Computed properties of Au8Mn3Cu (C2/m)

This crystal was derived from Au2Cu (I4/mmm) by replacing 75% of the Cu by Mn in an ordered pattern.

Structure relaxed by r2SCAN in a DFT program. Relaxed separately: the hybrid HSE06 and PBEsol.

Computing times, on virtual CPUs of a shared AMD EPYC server
Method | k-points | One run
r2SCAN | 6×6×6 | 2.9 min on 2 CPUs
PBEsol | 6×6×6 | 1.7 min on 2 CPUs
HSE06 | 6×6×6 | 2 min on 16 CPUs
HISS | 6×6×6 | 1.7 min on 16 CPUs
PBEsol+DMFT (w2dynamics) | 8×6×6 | not given
One run is the wall time to compute the 12-atom cell from scratch, at fixed geometry with those k-points, plus any analysis of its bands, orbitals and charges, which differs between methods. DMFT's k-points and times are for primitive cells, which can have fewer atoms, and one run covers its bands and all the iterations of its loop.

The cell's proportions changed by 47% as it relaxed. The formation energy's elemental references include antiferromagnetic fcc Mn. HSE06 tends to make a metal's bands too wide and its moments too large, so a GGA is often nearer to measurement. The density of states is a broadened average over interpolated bands, and can be 20% or more from the value at the Fermi level itself. Bulk Au8Mn3Cu was computed with parallel spins. At its relaxed geometry under PBEsol, the lower of two antiparallel starts ends about 50 meV per magnetic atom higher, and no other order was tried.

The crystal is monoclinic (C2/m). Its primitive cell in extended XYZ format, in Å:
12
Lattice="6.7171 0.001 -0.0112 -0.001 -6.7171 0.0112 -1.6714 -1.6714 -4.3974" pbc="T T T"
Mn 0 0 0
Mn 0 -3.359 0.006
Mn 3.359 0 -0.006
Cu 3.358 -3.358 0
Au 5.005 -1.711 -1.47
Au 5.005 -4.999 -1.403
Au 1.717 -1.711 -1.403
Au 1.718 -4.998 -1.343
Au 0.039 -3.388 -2.994
Au 0.04 -6.676 -2.928
Au 3.327 -3.389 -3.054
Au 3.328 -6.677 -2.994

At 0 K, r2SCAN finds no imaginary vibration at the zone centre, though PBEsol finds almost no stiffness against one strain.

Property | r2SCAN | HSE06 | PBEsol
Formation energy (eV/atom) | −0.218 | −0.247 | −0.030
Spin moment per atom (μB) | 1.06 | 1.12 | 0.97
Volume per atom (Å³) | 16.55 | 16.93 | 15.83
Density of states within 0.4 eV of E_F (states/eV per atom) | 0.36 | 0.30 | 0.41

It has no band gap in r2SCAN. It has none in HSE06 or HISS either. Dynamical mean-field theory (PBEsol+DMFT in w2dynamics; U = 6 eV and J = 0.76 eV on Mn d) describes the paramagnet at 600 K. Such results depend on U and J. The paramagnet is a metal whose carriers scatter strongly off the large moments of Mn, so no mass enhancement is given. It has unscreened d moments of up to 3.9 μB.